Relaxed structures: U2Co3Ge

In U2Co3Ge, a fraction x of the U atoms was replaced by Sc. Every composition used one cell of 12 atoms with 4 of these sites, and the atoms and the lattice relaxed.

U2Co3Ge (P63/mmc), spin-polarized, relaxed in AM05 (VASP) (doubtful):
{"group": "P6_3/mmc", "cell": {"a": 5.07, "c": 7.506}, "sites": [["Co", "6h", 0.1706, 0.3412, 0.25], ["Ge", "2a", 0, 0, 0], ["U", "4f", "1/3", "2/3", 0.5749]]}

U2Co3Ge (P63/mmc), spin-polarized, relaxed in r2SCAN (VASP) (doubtful):
{"group": "P6_3/mmc", "cell": {"a": 5.194, "c": 7.466}, "sites": [["Co", "6h", 0.1709, 0.3418, 0.25], ["Ge", "2a", 0, 0, 0], ["U", "4f", "1/3", "2/3", 0.5756]]}

ScU3Co6Ge2 (P3m1), spin-polarized, relaxed in AM05 (VASP):
{"group": "P3m1", "cell": {"a": 5.05, "c": 7.522}, "sites": [["Co", "3d", 0.1638, 0.3276, 0.7504], ["Co", "3d", 0.5045, 0.0091, 0.2506], ["Ge", "1b", "1/3", "2/3", 0.0058], ["Ge", "1b", "1/3", "2/3", 0.4982], ["Sc", "1a", 0, 0, 0.0707], ["U", "1a", 0, 0, 0.4481], ["U", "1c", "2/3", "1/3", 0.559], ["U", "1c", "2/3", "1/3", 0.9152]]}

ScU3Co6Ge2 (P3m1), spin-polarized, relaxed in r2SCAN (VASP) (doubtful):
{"group": "P3m1", "cell": {"a": 5.145, "c": 7.543}, "sites": [["Co", "3d", 0.1642, 0.3284, 0.7504], ["Co", "3d", 0.5051, 0.0102, 0.2505], ["Ge", "1b", "1/3", "2/3", 0.0062], ["Ge", "1b", "1/3", "2/3", 0.4978], ["Sc", "1a", 0, 0, 0.0626], ["U", "1a", 0, 0, 0.4408], ["U", "1c", "2/3", "1/3", 0.5722], ["U", "1c", "2/3", "1/3", 0.9175]]}

ScUCo3Ge (P63mc), relaxed in AM05 (VASP):
{"group": "P6_3mc", "cell": {"a": 5.038, "c": 7.502}, "sites": [["Co", "6c", 0.1704, 0.3409, 0.2482], ["Ge", "2a", 0, 0, 0.0021], ["Sc", "2b", "1/3", "2/3", 0.567], ["U", "2b", "1/3", "2/3", 0.9364]]}

ScUCo3Ge (P63mc), relaxed in r2SCAN (VASP):
{"group": "P6_3mc", "cell": {"a": 5.082, "c": 7.54}, "sites": [["Co", "6c", 0.17, 0.3399, 0.2479], ["Ge", "2a", 0, 0, 0.0024], ["Sc", "2b", "1/3", "2/3", 0.5652], ["U", "2b", "1/3", "2/3", 0.9388]]}

ScUCo3Ge (P63mc), relaxed in HSE06 (our DFT code):
{"group": "P6_3mc", "cell": {"a": 5.093, "c": 7.426}, "sites": [["Co", "6c", 0.17, 0.3399, 0.2453], ["Ge", "2a", 0, 0, 0.0005], ["Sc", "2b", "1/3", "2/3", 0.5663], ["U", "2b", "1/3", "2/3", 0.9473]]}

Sc3UCo6Ge2 (P3m1), relaxed in AM05 (VASP):
{"group": "P3m1", "cell": {"a": 5.009, "c": 7.538}, "sites": [["Co", "3d", 0.1616, 0.3232, 0.7566], ["Co", "3d", 0.5045, 0.0089, 0.2454], ["Ge", "1b", "1/3", "2/3", 0.4987], ["Ge", "1b", "1/3", "2/3", 0.9984], ["Sc", "1a", 0, 0, 0.4448], ["Sc", "1c", "2/3", "1/3", 0.5588], ["Sc", "1c", "2/3", "1/3", 0.9291], ["U", "1a", 0, 0, 0.0643]]}

Sc3UCo6Ge2 (P3m1), relaxed in HSE06 (our DFT code):
{"group": "P3m1", "cell": {"a": 5.08, "c": 7.428}, "sites": [["Co", "3d", 0.1639, 0.3277, 0.7608], ["Co", "3d", 0.5037, 0.0075, 0.2443], ["Ge", "1b", "1/3", "2/3", 0.0015], ["Ge", "1b", "1/3", "2/3", 0.4963], ["Sc", "1a", 0, 0, 0.4534], ["Sc", "1c", "2/3", "1/3", 0.5516], ["Sc", "1c", "2/3", "1/3", 0.9295], ["U", "1a", 0, 0, 0.0526]]}

Sc2Co3Ge (P63/mmc), relaxed in AM05 (VASP):
{"group": "P6_3/mmc", "cell": {"a": 4.974, "c": 7.553}, "sites": [["Co", "6h", 0.1741, 0.3482, 0.25], ["Ge", "2a", 0, 0, 0], ["Sc", "4f", "1/3", "2/3", 0.5631]]}

Sc2Co3Ge (P63/mmc), relaxed in r2SCAN (VASP):
{"group": "P6_3/mmc", "cell": {"a": 5.01, "c": 7.588}, "sites": [["Co", "6h", 0.1735, 0.3469, 0.25], ["Ge", "2a", 0, 0, 0], ["Sc", "4f", "1/3", "2/3", 0.5623]]}

Sc2Co3Ge (P63/mmc), relaxed in HSE06 (our DFT code):
{"group": "P6_3/mmc", "cell": {"a": 5.079, "c": 7.335}, "sites": [["Co", "6h", 0.1712, 0.3425, 0.25], ["Ge", "2a", 0, 0, 0], ["Sc", "4f", "1/3", "2/3", 0.5564]]}
